Relaxed structures: Ti3Mo3PtAl

In Ti3Mo3PtAl, every Pt atom was replaced by Pd, Ag or Ir. Each began in the structure of Ti3Mo3PtAl, and the atoms and the lattice relaxed within its symmetry.

Ti3Mo3PtAl (R3), relaxed in LDA (VASP):
{"group": "R3", "cell": {"a": 6.964, "c": 8.539}, "sites": [["Al", "3a", 0, 0, 0.4993], ["Mo", "9b", 0.0889, 0.6685, 0.4162], ["Pt", "3a", 0, 0, 0.0087], ["Ti", "9b", 0.0787, 0.4098, 0.9144]]}

Ti3Mo3PtAl (R3), relaxed in r2SCAN+D3(BJ) (our DFT code):
{"group": "R3", "cell": {"a": 7.022, "c": 8.609}, "sites": [["Al", "3a", 0, 0, 0.4999], ["Mo", "9b", 0.0889, 0.6688, 0.416], ["Pt", "3a", 0, 0, 0.0094], ["Ti", "9b", 0.0788, 0.4092, 0.9142]]}

Ti3Mo3PtAl (R3), relaxed in TM (VASP):
{"group": "R3", "cell": {"a": 7.047, "c": 8.641}, "sites": [["Al", "3a", 0, 0, 0.4998], ["Mo", "9b", 0.0886, 0.668, 0.4162], ["Pt", "3a", 0, 0, 0.0082], ["Ti", "9b", 0.0787, 0.4096, 0.9145]]}

Ti3Mo3PtAl (R3), relaxed in rev-vdW-DF2 (CP2K):
{"group": "R3", "cell": {"a": 7.067, "c": 8.673}, "sites": [["Al", "3a", 0, 0, 0.4987], ["Mo", "9b", 0.0892, 0.6689, 0.4162], ["Pt", "3a", 0, 0, 0.0096], ["Ti", "9b", 0.0787, 0.4095, 0.9144]]}

Ti3Mo3PdAl (R3), relaxed in PBEsol (our DFT code):
{"group": "R3", "cell": {"a": 7.007, "c": 8.609}, "sites": [["Al", "3a", 0, 0, 0.4988], ["Mo", "9b", 0.0914, 0.6701, 0.416], ["Pd", "3a", 0, 0, 0.0096], ["Ti", "9b", 0.0774, 0.4077, 0.9146]]}

Ti3Mo3PdAl (R3), relaxed in r2SCAN+D3(BJ) (our DFT code):
{"group": "R3", "cell": {"a": 7.017, "c": 8.627}, "sites": [["Al", "3a", 0, 0, 0.4988], ["Mo", "9b", 0.0915, 0.6704, 0.4157], ["Pd", "3a", 0, 0, 0.0105], ["Ti", "9b", 0.0774, 0.4074, 0.9145]]}

Ti3Mo3PdAl (R3), relaxed in HSE06 (our DFT code):
{"group": "R3", "cell": {"a": 7.029, "c": 8.652}, "sites": [["Al", "3a", 0, 0, 0.4993], ["Mo", "9b", 0.0929, 0.6708, 0.4152], ["Pd", "3a", 0, 0, 0.0113], ["Ti", "9b", 0.0775, 0.4057, 0.9146]]}

Ti3Mo3AgAl (R3), relaxed in PBEsol (our DFT code):
{"group": "R3", "cell": {"a": 7.061, "c": 8.646}, "sites": [["Ag", "3a", 0, 0, 0.01], ["Al", "3a", 0, 0, 0.4974], ["Mo", "9b", 0.0946, 0.6738, 0.415], ["Ti", "9b", 0.071, 0.404, 0.9158]]}

Ti3Mo3AgAl (R3), relaxed in r2SCAN+D3(BJ) (our DFT code):
{"group": "R3", "cell": {"a": 7.073, "c": 8.658}, "sites": [["Ag", "3a", 0, 0, 0.0107], ["Al", "3a", 0, 0, 0.4976], ["Mo", "9b", 0.0945, 0.6743, 0.4152], ["Ti", "9b", 0.0704, 0.4035, 0.9153]]}

Ti3Mo3AgAl (R3), relaxed in HSE06 (our DFT code):
{"group": "R3", "cell": {"a": 7.091, "c": 8.691}, "sites": [["Ag", "3a", 0, 0, 0.0114], ["Al", "3a", 0, 0, 0.4974], ["Mo", "9b", 0.096, 0.6753, 0.415], ["Ti", "9b", 0, 0.2657, 0.2487]]}

Ti3Mo3IrAl (R3), relaxed in PBEsol (our DFT code):
{"group": "R3", "cell": {"a": 6.986, "c": 8.584}, "sites": [["Al", "3a", 0, 0, 0.5008], ["Ir", "3a", 0, 0, 0.0068], ["Mo", "9b", 0.0027, 0.7537, 0.7498], ["Ti", "9b", 0.0812, 0.4125, 0.9143]]}

Ti3Mo3IrAl (R3), relaxed in LDA (VASP):
{"group": "R3", "cell": {"a": 6.94, "c": 8.528}, "sites": [["Al", "3a", 0, 0, 0.5005], ["Ir", "3a", 0, 0, 0.0069], ["Mo", "9b", 0.0023, 0.7534, 0.7497], ["Ti", "9b", 0.0812, 0.4124, 0.9145]]}

Ti3Mo3IrAl (R3), relaxed in r2SCAN+D3(BJ) (our DFT code):
{"group": "R3", "cell": {"a": 6.995, "c": 8.598}, "sites": [["Al", "3a", 0, 0, 0.5007], ["Ir", "3a", 0, 0, 0.0077], ["Mo", "9b", 0.0025, 0.7536, 0.7495], ["Ti", "9b", 0.0811, 0.4122, 0.9143]]}

Ti3Mo3IrAl (R3), relaxed in TM (VASP):
{"group": "R3", "cell": {"a": 7.021, "c": 8.625}, "sites": [["Al", "3a", 0, 0, 0.5008], ["Ir", "3a", 0, 0, 0.0067], ["Mo", "9b", 0.0027, 0.7537, 0.7497], ["Ti", "9b", 0.0808, 0.4126, 0.9145]]}

Ti3Mo3IrAl (R3), relaxed in HSE06 (our DFT code):
{"group": "R3", "cell": {"a": 7.0, "c": 8.615}, "sites": [["Al", "3a", 0, 0, 0.501], ["Ir", "3a", 0, 0, 0.0087], ["Mo", "9b", 0.0026, 0.7543, 0.7493], ["Ti", "9b", 0.0808, 0.4114, 0.9141]]}

Ti3Mo3IrAl (R3), relaxed in rev-vdW-DF2 (CP2K):
{"group": "R3", "cell": {"a": 7.037, "c": 8.652}, "sites": [["Al", "3a", 0, 0, 0.4998], ["Ir", "3a", 0, 0, 0.0075], ["Mo", "9b", 0.0024, 0.7534, 0.7498], ["Ti", "9b", 0.0811, 0.4124, 0.9145]]}
